Relaxed structures: NaLiPd6

The amount of Pt in strained NaLiPd6 was varied, by putting it in place of one Pd atom (next to 3 Li, 1 Na and 8 Pd) in cells of 32, 16 and 8 atoms. In each cell the atoms and the lattice normal to the strained plane relaxed.

NaLiPd6 (C2/m), under +2% of biaxial strain in the (001) plane ({101} on the underlying tetragonal axes), relaxed in PBEsol (VASP):
{"group": "C2/m", "cell": {"a": 8.941, "b": 3.932, "c": 7.521, "beta": 115.97}, "sites": [["Li", "2a", 0, 0, 0], ["Na", "2c", 0, 0, 0.5], ["Pd", "4i", 0.0046, 0.5, 0.2381], ["Pd", "4i", 0.2465, 0, 0.8789], ["Pd", "4i", 0.2485, 0, 0.368]]}

NaLiPd6 (C2/m), under +2% of biaxial strain in the (001) plane ({101} on the underlying tetragonal axes), relaxed in rSCAN (VASP):
{"group": "C2/m", "cell": {"a": 8.941, "b": 3.932, "c": 7.642, "beta": 115.85}, "sites": [["Li", "2a", 0, 0, 0], ["Na", "2c", 0, 0, 0.5], ["Pd", "4i", 0.0039, 0.5, 0.2387], ["Pd", "4i", 0.2469, 0, 0.8788], ["Pd", "4i", 0.2488, 0, 0.3684]]}

Pt substituting for Pd (next to 3 Li, 1 Na and 8 Pd) in NaLiPd6 (C2/m), under +2% of biaxial strain in the (001) plane ({101} on the underlying tetragonal axes), 4.17% Pt, relaxed in PBEsol (VASP):
32
Lattice="7.865 0 0 3.9325 -3.3666 -6.7364 0 8.9399 -0.0934" pbc="T T T"
Li 7.865 5.573 -6.826
Pd 3.932 -0.746 -5.952
Pd 5.912 3.715 -5.995
Pd 9.818 3.715 -5.995
Pd 7.865 -0.772 -5.938
Pd 3.932 1.87 -5.176
Pd 7.865 1.852 -5.183
Pd 5.899 6.331 -5.224
Pd 9.831 6.331 -5.224
Pd 5.899 0.122 -4.284
Pd 9.831 0.122 -4.284
Pd 3.932 4.581 -4.34
Pd 7.865 4.602 -4.31
Na 7.865 7.257 -3.45
Na 3.932 -1.676 -3.394
Na 5.905 2.791 -3.415
Na 9.825 2.791 -3.415
Pd 3.932 1.006 -2.509
Pd 7.865 0.97 -2.5
Pd 1.982 5.461 -2.538
Pd 5.883 5.461 -2.538
Pd 7.865 3.711 -1.655
Pd 1.995 -0.762 -1.609
Pd 5.87 -0.762 -1.609
Pd 3.932 3.708 -1.64
Pt 3.932 6.318 -0.88
Pd 7.865 6.328 -0.884
Pd 1.964 1.854 -0.837
Pd 5.901 1.854 -0.837
Li 7.865 8.931 -0.098
Li 1.963 4.47 -0.047
Li 5.902 4.47 -0.047

Pt substituting for Pd (next to 3 Li, 1 Na and 8 Pd) in NaLiPd6 (C2/m), under +2% of biaxial strain in the (001) plane ({101} on the underlying tetragonal axes), 8.33% Pt, relaxed in PBEsol (VASP):
16
Lattice="-1.9662 -4.47 0.0456 1.965 -1.101 6.787 -5.8987 4.47 -0.0442" pbc="T T T"
Li -3.936 0.002 0.005
Pd -1.98 -1.874 0.834
Pd -3.92 2.615 0.792
Pd -1.973 0.749 1.602
Pd -5.892 0.763 1.611
Pd -3.937 -0.972 2.523
Pd 0.004 -0.985 2.486
Na -1.961 -2.775 3.392
Na -3.939 1.692 3.383
Pd -5.916 -0.119 4.309
Pd -1.951 -0.095 4.275
Pd -3.904 -1.861 5.176
Pd -0.031 -1.866 5.187
Pt -1.973 -3.725 6
Pd -3.926 0.755 5.951
Li -3.931 3.358 6.737

Pt substituting for Pd (next to 3 Li, 1 Na and 8 Pd) in NaLiPd6 (C2/m), under +2% of biaxial strain in the (001) plane ({101} on the underlying tetragonal axes), 16.7% Pt, relaxed in PBEsol (VASP):
8
Lattice="-3.9325 0 0 -1.9662 4.47 -0.0457 1.9662 1.1017 -6.7974" pbc="T T T"
Pd -1.966 3.7 -6.009
Pd 0 1.853 -5.189
Pd -3.932 4.596 -4.336
Na -1.966 2.802 -3.435
Pd 0 1.004 -2.492
Pd -3.932 3.707 -1.654
Pt -1.966 1.845 -0.833
Li -1.966 4.463 -0.048

Pt substituting for Pd (next to 3 Li, 1 Na and 8 Pd) in NaLiPd6 (C2/m), under +2% of biaxial strain in the (001) plane ({101} on the underlying tetragonal axes), 16.7% Pt, relaxed in rSCAN (VASP):
8
Lattice="-3.9325 0 0 -1.9662 4.4699 -0.0362 1.9662 1.0861 -6.9095" pbc="T T T"
Pd -1.966 3.683 -6.102
Pd 0 1.845 -5.268
Pd -3.932 4.585 -4.398
Na -1.966 2.802 -3.48
Pd 0 1.003 -2.534
Pd -3.932 3.698 -1.677
Pt -1.966 1.84 -0.844
Li -1.966 4.46 -0.043
